Relaxed structures: Zn2SiO4

One point defect at a time was put into Zn2SiO4: O vacancy; Si vacancy; Zn vacancy. The perfect cell has 28 atoms. Its lattice was held, and the atoms relaxed.

A neutral O vacancy in Zn2SiO4 (I-42d), 28-atom cell, relaxed in PBEsol (VASP):
27
Lattice="0 0 -6.4373 0 7.0333 0 7.0333 0 0" pbc="T T T"
O 2.163 0.133 -5.771
O 4.839 6.977 -5.777
Zn 1.014 1.719 -5.668
O 2.179 3.318 -5.576
O 4.88 3.62 -5.573
Zn 5.936 5.334 -5.643
Si 3.498 0.017 -4.806
O 6.913 1.366 -4.124
Zn 5.268 2.418 -4.057
O 0.138 5.691 -4.103
Zn 1.768 4.542 -4.035
O 3.4 5.656 -3.929
O 3.623 1.357 -3.844
Si 0.035 0.033 -3.167
O 5.684 3.639 -2.557
O 1.392 3.342 -2.502
Zn 4.652 5.31 -2.439
O 1.411 0.171 -2.258
Zn 2.634 1.793 -2.153
O 5.69 6.955 -2.249
Si 0.002 3.492 -1.613
O 3.409 4.812 -0.986
Zn 5.022 1.246 -0.87
Zn 1.78 5.913 -0.82
O 6.82 2.138 -0.7
O 0.128 4.856 -0.682
Si 3.532 3.432 -0.085

A neutral Si vacancy in Zn2SiO4 (I-42d), 28-atom cell, spin-polarized, relaxed in PBEsol (VASP):
{"group": "P-4", "cell": {"a": 7.033, "c": 6.437}, "sites": [["O", "4h", 0.0132, 0.2376, 0.3797], ["O", "4h", 0.0137, 0.6967, 0.8921], ["O", "4h", 0.1956, 0.4837, 0.6099], ["O", "4h", 0.3061, 0.4912, 0.1434], ["Si", "1c", 0.5, 0.5, 0], ["Si", "2g", 0, 0.5, 0.7524], ["Zn", "4h", 0.159, 0.254, 0.1304], ["Zn", "4h", 0.2415, 0.6685, 0.379]]}
